Crystal record: AlPd6Te (P4/mmm)

AlPd6Te was derived from ScPd6Te (P4/mmm) by replacing Sc by Al.

How was it computed?
The geometry is from r2SCAN (our DFT code, 500 eV cutoff) under symmetry constraints. Values from the hybrid HSE06 (our DFT code), PBEsol (our DFT code) and the machine-learned potential PET-OMat-S follow a separate relaxation.

Computing times, on virtual CPUs of a shared AMD EPYC server
Method | k-points | One run
r2SCAN (our DFT code) | 9×9×5 | 54 s on 1 CPU
PBEsol (our DFT code) | 9×9×5 | 33 s on 1 CPU
r2SCAN+SOC (our DFT code) | 9×9×5 | 59 s on 2 CPUs
r2SCAN-L (VASP) | 9×9×5 | not given
HSE06 (our DFT code) | 7×7×4 | 45 s on 4 CPUs
PET-OMat-S | n/a | under 1 s on 1 CPU
One run is the wall time to compute the 8-atom cell from scratch, at fixed geometry with those k-points, plus any analysis of its bands, orbitals and charges, which differs between methods.

A machine-learned potential finds that this structure, once disturbed, distorts and gains at least 25 meV per atom. HSE06 tends to make a metal's bands too wide and its moments too large, so a GGA is often nearer to measurement. The density of states is a broadened average over interpolated bands, and can be 20% or more from the value at the Fermi level itself.

Where are the atoms?
The crystal is tetragonal (P4/mmm). Its primitive cell in extended XYZ format, in Å:
8
Lattice="3.9656 0 0 0 3.9656 0 0 0 7.936" pbc="T T T"
Al 0 0 0
Pd 1.983 1.983 0
Pd 1.983 1.983 3.968
Pd 0 1.983 1.869
Pd 0 1.983 6.067
Pd 1.983 0 1.869
Pd 1.983 0 6.067
Te 0 0 3.968

What does the calculation predict?
Property | r2SCAN | HSE06 | PBEsol | PET-OMat-S
Formation energy (eV/atom) | −0.409 | −0.577 | −0.434 | −0.421
Volume per atom (Å³) | 15.60 | 15.49 | 15.22 | 15.93
Bulk modulus (GPa) | 160 | 160 | 175 | 128
Density of states at E_F (states/eV per atom) | 0.51 | 0.30 | 0.58 | n/a
Shear modulus (GPa) | 45 | 48 | 53 | 29
Debye temperature from elasticity (K) | 278 | 287 | 299 | 223
Highest phonon at Γ (cm⁻¹) | n/a | n/a | 246 | 223

It has no band gap in r2SCAN, and the states at the Fermi level are mainly Pd d. It has none in HSE06 either.

What is known of its stability?
At 0 K, PBEsol finds no imaginary vibration at the zone centre, though PET-OMat-S finds it unstable, with imaginary vibration in a supercell of 32 atoms (down to 61i cm⁻¹).